Relaxed structures: TiSi3C4

In TiSi3C4, every Si atom was replaced by Ge or Sn. Each began in the structure of TiSi3C4, and the atoms and the lattice relaxed within its symmetry.

TiSi3C4 (P3m1), relaxed in rSCAN (VASP):
{"group": "P3m1", "cell": {"a": 3.122, "c": 10.387}, "sites": [["C", "1a", 0, 0, 0.736], ["C", "1b", "1/3", "2/3", 0.0152], ["C", "1b", "1/3", "2/3", 0.4967], ["C", "1c", "2/3", "1/3", 0.2548], ["Si", "1b", "1/3", "2/3", 0.1958], ["Si", "1b", "1/3", "2/3", 0.6801], ["Si", "1c", "2/3", "1/3", 0.4378], ["Ti", "1a", 0, 0, 0.9357]]}

TiGe3C4 (P3m1), relaxed in rSCAN (VASP):
{"group": "P3m1", "cell": {"a": 3.259, "c": 10.744}, "sites": [["C", "1a", 0, 0, 0.7452], ["C", "1b", "1/3", "2/3", 0.0053], ["C", "1b", "1/3", "2/3", 0.4988], ["C", "1c", "2/3", "1/3", 0.2519], ["Ge", "1b", "1/3", "2/3", 0.1902], ["Ge", "1b", "1/3", "2/3", 0.6852], ["Ge", "1c", "2/3", "1/3", 0.4381], ["Ti", "1a", 0, 0, 0.9373]]}

TiSn3C4 (P3m1), relaxed in rSCAN (VASP):
{"group": "P3m1", "cell": {"a": 3.527, "c": 11.407}, "sites": [["C", "1a", 0, 0, 0.7607], ["C", "1b", "1/3", "2/3", 0.5041], ["C", "1b", "1/3", "2/3", 0.9865], ["C", "1c", "2/3", "1/3", 0.247], ["Sn", "1b", "1/3", "2/3", 0.1803], ["Sn", "1b", "1/3", "2/3", 0.6965], ["Sn", "1c", "2/3", "1/3", 0.4389], ["Ti", "1a", 0, 0, 0.9381]]}

TiGe3C4 (P3m1), held on the lattice of TiSi3C4, relaxed in rSCAN (VASP):
{"group": "P3m1", "cell": {"a": 3.122, "c": 10.387}, "sites": [["C", "1a", 0, 0, 0.7448], ["C", "1b", "1/3", "2/3", 0.0064], ["C", "1b", "1/3", "2/3", 0.4993], ["C", "1c", "2/3", "1/3", 0.2525], ["Ge", "1b", "1/3", "2/3", 0.1902], ["Ge", "1b", "1/3", "2/3", 0.6851], ["Ge", "1c", "2/3", "1/3", 0.438], ["Ti", "1a", 0, 0, 0.9357]]}
